Computed properties of La2PbTiO6 (R3)

The starting structure is that of BiFeO3 (R3c), with Bi replaced by equal parts of Pb and Ti and Fe replaced by La in one ordered arrangement.

How was it computed?
We optimised the atoms and lattice with plane-wave HSE06 in VASP, keeping the symmetry. We then ran RPA@r2SCAN (VASP) on the result. For comparison we relaxed it with r2SCAN (VASP).

Computing times, on virtual CPUs of a shared AMD EPYC server
Method | k-points | One run
HSE06 (VASP) | 2×2×2 | 9.2 min on 2 CPUs
r2SCAN (VASP) | 6×6×6 | 14 min on 2 CPUs
LAK (VASP) | 6×6×6 | 3 min on 4 CPUs
TASK (VASP) | 6×6×6 | 32 min on 1 CPU
r2SCANh (VASP) | 3×3×3 | 3.2 min on 16 CPUs
RPA@r2SCAN (VASP) | n/a | 1.8 h on 16 CPUs
HSE06+BSE (VASP) | 5×5×5 | 24 min on 16 CPUs
One run is the wall time to compute the 10-atom cell from scratch, at fixed geometry with those k-points, plus any analysis of its bands, orbitals and charges, which differs between methods. Semilocal runs correct the energies, forces and stresses of HSE06 (VASP) for a coarse k-mesh, and a single run's time leaves them out. The time of a method with +BSE in its name includes its semilocal bands and screening, but not the run whose gap it borrows. The RPA's time for a cell covers about twenty starts of its program, on the primitive cell and several k-meshes, which count as one run.

Spin-orbit coupling is left out of the properties listed below, though the crystal holds Pb. The RPA's numerical error is about 5 meV per atom in a crystal with a clear gap and 15 in one without, or at times three times that, so it doesn't resolve smaller differences. Optical values are for the mean permittivity over polarisations, from direct transitions, broadened by 0.1 eV or more, and lack excitons, local fields and phonons. They have a k-mesh of their own (8×8×8), which can leave them a few per cent off. For HSE06 they come from its own bands, often on a coarser mesh. The onset of absorption is not the band gap. In tests on known crystals, it was typically 23% too low in PBEsol and 8% too low in r2SCAN, but 9% too high with the hybrid HSE06. The HSE06 k-mesh is coarse, which can put its gap about 0.1 eV off.

Where are the atoms?
{"space_group": "R3 (No. 146, hexagonal axes)", "abc_angstrom": [5.879, 5.879, 15.614], "angles": [90, 90, 120], "sites": [["O", "9b", 0.6619, 0.064, 0.2273], ["O", "9b", 0.0216, 0.2958, 0.0408], ["Ti", "3a", 0, 0, 0.9856], ["La", "3a", 0, 0, 0.7717], ["La", "3a", 0, 0, 0.2795], ["Pb", "3a", 0, 0, 0.5049]]}

What does the calculation predict?
Band gap (eV): HSE06 gives 3.65, r2SCAN gives 2.74
Formation energy (eV/atom): HSE06 gives −2.949, r2SCAN gives −3.107, RPA@r2SCAN gives −2.961
Volume per atom (Å³): HSE06 gives 15.58, r2SCAN gives 15.46
Onset of strong absorption (10 per μm), in eV: HSE06 gives 3.84, r2SCAN gives 2.96

In HSE06 the gap is indirect; the valence edge is mainly O p and Pb s.

What is known of its stability?
At 0 K, the machine-learned potential SevenNet-0 finds no imaginary vibration in a supercell of 80 atoms.